Relaxed structures: CaAu2Al

The amount of Ni in CaAu2Al was varied, by putting it in place of one Au atom in cells of 32 and 8 atoms. In each cell the atoms and the lattice relaxed.

CaAu2Al (P63/mmc), relaxed in r2SCAN (VASP):
{"group": "P6_3/mmc", "cell": {"a": 4.454, "c": 9.73}, "sites": [["Al", "2a", 0, 0, 0], ["Au", "4f", "1/3", "2/3", 0.5713], ["Ca", "2c", "1/3", "2/3", 0.25]]}

CaAu2Al (P63/mmc), relaxed in PBEsol (GPAW):
{"group": "P6_3/mmc", "cell": {"a": 4.46, "c": 9.432}, "sites": [["Al", "2a", 0, 0, 0], ["Au", "4f", "1/3", "2/3", 0.5765], ["Ca", "2c", "1/3", "2/3", 0.25]]}

CaAu2Al (P63/mmc), relaxed in WC (Quantum ESPRESSO):
{"group": "P6_3/mmc", "cell": {"a": 4.455, "c": 9.426}, "sites": [["Al", "2a", 0, 0, 0], ["Au", "4f", "1/3", "2/3", 0.5762], ["Ca", "2c", "1/3", "2/3", 0.25]]}

Ni substituting for Au in CaAu2Al (P63/mmc), 6.25% Ni, relaxed in r2SCAN (VASP):
{"group": "P3m1", "cell": {"a": 8.865, "c": 9.741}, "sites": [["Al", "1b", "1/3", "2/3", 0.4972], ["Al", "1b", "1/3", "2/3", 0.997], ["Al", "3d", 0.3244, 0.1622, 0.5048], ["Al", "3d", 0.3344, 0.1672, 0.0006], ["Au", "1a", 0, 0, 0.9332], ["Au", "1c", "2/3", "1/3", 0.0726], ["Au", "1c", "2/3", "1/3", 0.4315], ["Au", "3d", 0.0006, 0.5003, 0.9259], ["Au", "3d", 0.1641, 0.3283, 0.4333], ["Au", "3d", 0.1675, 0.3349, 0.071], ["Au", "3d", 0.5001, 0.0003, 0.5743], ["Ca", "1a", 0, 0, 0.2501], ["Ca", "1c", "2/3", "1/3", 0.7505], ["Ca", "3d", 0.0007, 0.5004, 0.2513], ["Ca", "3d", 0.1609, 0.3217, 0.748], ["Ni", "1a", 0, 0, 0.5402]]}

Ni substituting for Au in CaAu2Al (P63/mmc), 6.25% Ni, relaxed in PBEsol (GPAW):
{"group": "P3m1", "cell": {"a": 8.896, "c": 9.371}, "sites": [["Al", "1b", "1/3", "2/3", 0.4994], ["Al", "1b", "1/3", "2/3", 0.9952], ["Al", "3d", 0.3242, 0.1621, 0.5048], ["Al", "3d", 0.3346, 0.1673, 0.0008], ["Au", "1a", 0, 0, 0.9289], ["Au", "1c", "2/3", "1/3", 0.0779], ["Au", "1c", "2/3", "1/3", 0.4267], ["Au", "3d", 0.0003, 0.5002, 0.5807], ["Au", "3d", 0.0013, 0.5007, 0.9192], ["Au", "3d", 0.1643, 0.3287, 0.4258], ["Au", "3d", 0.1677, 0.3354, 0.0776], ["Ca", "1a", 0, 0, 0.2502], ["Ca", "1c", "2/3", "1/3", 0.7506], ["Ca", "3d", 0.0001, 0.5001, 0.2511], ["Ca", "3d", 0.1596, 0.3192, 0.7477], ["Ni", "1a", 0, 0, 0.5477]]}

Ni substituting for Au in CaAu2Al (P63/mmc), 25% Ni, relaxed in r2SCAN (VASP):
8
Lattice="4.3551 0 0 -2.1775 3.7716 0 0 0 9.9998" pbc="T T T"
Au 2.178 1.257 0.727
Ca 0 2.514 2.54
Au 2.178 1.257 4.496
Al 0 0 5.1
Ni 0 2.514 5.404
Ca 2.178 1.257 7.465
Au 0 2.514 9.271
Al 0 0 9.996

Ni substituting for Au in CaAu2Al (P63/mmc), 25% Ni, relaxed in PBEsol (GPAW):
8
Lattice="4.3546 0 0 -2.1773 3.7712 0 0 0 9.7177" pbc="T T T"
Au 2.177 1.257 0.738
Ca 0 2.514 2.472
Au 2.177 1.257 4.31
Al 0 0 4.977
Ni 0 2.514 5.315
Ca 2.177 1.257 7.242
Au 0 2.514 8.972
Al 0 0 9.705

Ni substituting for Au in CaAu2Al (P63/mmc), 25% Ni, relaxed in WC (Quantum ESPRESSO):
8
Lattice="4.3489 0 0 -2.1745 3.7663 0 0 0 9.7199" pbc="T T T"
Au 2.174 1.255 0.734
Ca 0 2.511 2.473
Au 2.174 1.255 4.314
Al 0 0 4.978
Ni 0 2.511 5.311
Ca 2.174 1.255 7.243
Au 0 2.511 8.979
Al 0 0 9.707
